Computed properties of Si3GeAs4SeO (P1)

This crystal was modelled from Si2N2O (Cmc21) by replacing 25% of the Si by Ge in an ordered pattern, then replacing 50% of the O by Se in an ordered pattern, then replacing N by As.

Structure relaxed by PBEsol in our DFT code. Also run on that structure: the hybrid PBEsol0 (VASP) and mBJ (VASP).

Computing times, on virtual CPUs of a shared Intel Xeon (Granite Rapids) server
Method | k-points | One run
PBEsol (our DFT code) | 4×5×4 | 2.5 min on 1 CPU
mBJ (VASP) | 4×5×4 | not given
PBEsol0 (VASP) | 3×3×3 | not given
One run is the wall time to compute the 10-atom cell from scratch, at fixed geometry with those k-points, plus any analysis of its bands, orbitals and charges, which differs between methods.

An atom moved by 0.9 Å as the cell relaxed, so its bonds may not be those that it was built with. The PBEsol0 k-mesh misses a band edge, which was reached by a step of 0.09 eV along the PBEsol bands. In PBEsol, the conduction edge lies off the points of symmetry and was only roughly located, which at times puts the electron mass 10% or more off. In mBJ, the valence edge lies off the points of symmetry and was only roughly located, which at times puts the hole mass 10% or more off.

The crystal is triclinic (P1). Its primitive cell in fractional coordinates:
a, b, c = 6.186, 6.868, 6.406 Å; α, β, γ = 57.66°, 90.84°, 88.16°
As 0.6661 0.6581 0.3489
As 0.1638 0.3043 0.7469
As 0.1475 0.0325 0.3089
As 0.5923 0.1527 0.519
Se 0.1466 0.6671 0.0044
O 0.6977 0.2051 0.0024
Ge 0.2693 0.6586 0.3684
Si 0.7796 0.3074 0.719
Si 0.7648 0.0098 0.3022
Si 0.2578 0.0043 0.6799

Property | Method and value
Band gap (eV) | PBEsol gives 0.40, PBEsol0 gives 1.57, mBJ gives 0.83
Formation energy (eV/atom) | PBEsol gives −0.313
Volume per atom (Å³) | PBEsol gives 22.97
Harmonic-mean electron mass (m_e) | PBEsol gives 0.550, mBJ gives 0.489
Harmonic-mean hole mass (m_e) | mBJ gives 0.35

In PBEsol the gap is indirect. Local-orbital PBE in the program CP2K disagrees on the volume per atom, giving 24.59 Å³. The machine-learned potential MACE-MPA-0 has no result, as it relaxes the crystal to another structure.